Mn3Zn5O8 (Cm)

The starting structure is that of MgZn7O8 (P3m1), with the Zn on one of its sites replaced by Mn, and Mg replaced by Zn.

VASP relaxed the atoms and the lattice in PBE+U, with PBE PAW potentials (O, Mn_pv, Zn), a 520 eV cutoff, Gaussian smearing of 0.05 eV, U = 3.9 eV on Mn d and 4×4×4 k-points along the computed cell's own vectors. r2SCAN was run once at that geometry, with no U, from the same starting spins. The spins are collinear and spin–orbit coupling is left out, so no moment has an orbital part. An atom's moment is the part within a sphere round it, so the atoms' moments needn't add up to the cell's. In a test, such moments on V to Ni lay typically 0.2 to 0.4 μB from measured ordered moments. In a test, a search of spin orders like the one below ended with antiparallel spins for three in four known antiferromagnets, and with parallel ones for seven in eight ferromagnets.

Computing times, on virtual CPUs of a shared server
Method | k-points | Work | Runs | Total CPU time
PBE+U (VASP) | 4×4×4 | 1 cell of 16 atoms, relaxed | 5 | 53 min
r2SCAN (VASP) | 4×4×4 | 1 cell of 16 atoms, fixed geometry | 1 | 32 min
A total includes any relaxation, mostly from another method's geometry, and further runs for band edges, spin states, other properties or references, whose cells and meshes can differ.

The relaxed crystal lies within 0.1 Å of the higher symmetry P3m1. In a test of crystals so near a higher symmetry, about one in twenty had stopped over 1 meV per atom short of its minimum. The PBE+U formation energy is against the pure elements, each relaxed by the same method but with no U on Mn. It includes the fitted corrections of Wang et al. (2021) that the Materials Project uses: −0.687 eV for each O and −1.668 eV for each Mn. In a test on known compounds, such values lay typically 0.05 eV per atom from measured enthalpies, and over 0.18 in one case of ten. It doesn't show whether the crystal is stable against other compounds.

The crystal is monoclinic, Cm (No. 8), with a = 11.536 Å, b = 6.698 Å, c = 5.389 Å, β = 90.1°. These and the sites are of the conventional cell, and the computed one has 16 atoms.

Element | Site | Position | Spin moment in PBE+U (μB) | Spin moment in r2SCAN (μB)
O | 2a | 0.9997, 0, 0.1275 | 0.03 | 0.04
O | 2a | 0.3331, 0, 0.6267 | 0.00 | 0.00
O | 4b | 0.2524, 0.2430, 0.1277 | 0.00 | 0.00
O | 2a | 0.4958, 0, 0.1283 | 0.05 | 0.09
O | 4b | 0.0833, 0.2503, 0.6096 | 0.02 | 0.04
O | 2a | 0.8327, 0, 0.6099 | −0.02 | −0.04
Mn | 4b | 0.0837, 0.2503, 0.9999 | 4.56 | 4.43
Mn | 2a | 0.8324, 0, 0.0010 | −4.53 | −4.40
Zn | 2a | 1.0000, 0, 0.4978 | 0.01 | 0.01
Zn | 2a | 0.4985, 0, 0.4998 | 0.01 | 0.01
Zn | 4b | 0.2510, 0.2474, 0.4999 | 0.00 | 0.00
Zn | 2a | 0.3335, 0, 0.0028 | 0.01 | 0.01

Net spin moment of the 16-atom cell: PBE+U gives 5.00 μB, r2SCAN gives 4.99 μB
Formation energy: PBE+U gives −1.841 eV/atom
Volume: PBE+U gives 13.01 Å³ per atom

In PBE+U the state given has antiparallel spins that don't cancel, and a gap at the computed k-points. Its spins started with sizes of 5 μB on Mn. The crystal was first relaxed from a start with parallel spins, and one other pattern of signs was then tried at that geometry. That lay 53 meV per atom of Mn below the first state, so it was relaxed in its turn and is the one given. The first had parallel spins, with a net moment of 15.00 μB for this cell. An order that wasn't tried may lie lower. The relaxation kept the symmetry of the atoms and their starting spins. Any distortions of under 0.02 Å were then averaged out. The crystal started in the space group P3m1 and ended in Cm. That change may belong to this one state at 0 K, and need not be seen in a sample.